Tetragonal Au2AgSn from first principles

The starting structure is a calculated one from the Alexandria database (agm001127084).

How was it computed?
The geometry is from r2SCAN (our DFT code, 500 eV cutoff) under symmetry constraints. Values from PBEsol (our DFT code) follow a separate relaxation.

Computing times, on virtual CPUs of a shared AMD EPYC server
Method | k-points | One run
r2SCAN (our DFT code) | 10×10×6 | 28 s on 1 CPU
r2SCAN (VASP) | 10×10×6 | not given
PBEsol (our DFT code) | 10×10×6 | 20 s on 1 CPU
SCAN (GPAW) | 10×10×6 | not given
HSE06 (our DFT code) | 8×8×5 | 55 s on 2 CPUs
One run is the wall time to compute the 4-atom cell from scratch, at fixed geometry with those k-points, plus any analysis of its bands, orbitals and charges, which differs between methods.

The plasma energy is the unscreened one, from the bands' slopes on the Fermi surface, which was sampled on a fine grid of its own, and not on the k-mesh. It is not the plasmon's energy, which is shifted by transitions between bands. Among metals that have been measured, Drude fits to optical data mostly come within 10% of such values for simple and noble metals. They are up to about 40% lower for transition metals and their compounds, and lower still for strongly correlated ones. The mean over directions is a root mean square. Spin-orbit coupling can matter with Au: in tests on metals with 5d elements, it lowered the plasma energy by 5% typically and 17% at most. The product ρλ of resistivity and mean free path follows from the Fermi surface alone, which was sampled on a fine grid of its own, and not on the k-mesh. It assumes one mean free path λ for all electrons, and gives neither ρ nor λ by itself. The smaller it is, the less resistivity a thin film's or wire's surfaces add. As a guide to real films it is rough: among metals that have been measured, fits to resistivity against thickness match it for some, and are larger for most, at times tenfold. The mean over directions is a harmonic one. Spin-orbit coupling can matter with Au: in tests on W and Pt, it raised ρλ by 10 to 25%.

What does the calculation predict?
Method | Formation energy (eV/atom) | Volume per atom (Å³) | Drude plasma energy (mean over directions), in eV | Resistivity times mean free path, ρλ (mean over directions), in 10⁻¹⁶ Ω m²
r2SCAN | −0.040 | 19.34 | 6.97 | 12.1
PBEsol | −0.096 | 18.70 | 6.97 | 11.7

It has no band gap in r2SCAN. It has none in HSE06 either.

What is known of its stability?
At 0 K, PBEsol finds no imaginary vibration in a supercell of 128 atoms.

Where are the atoms?
{"space_group": "P4/mmm (No. 123)", "abc_angstrom": [3.659, 3.659, 5.779], "angles": [90, 90, 90], "sites": [["Ag", "1c", 0.5, 0.5, 0], ["Sn", "1d", 0.5, 0.5, 0.5], ["Au", "2g", 0, 0, 0.2429]]}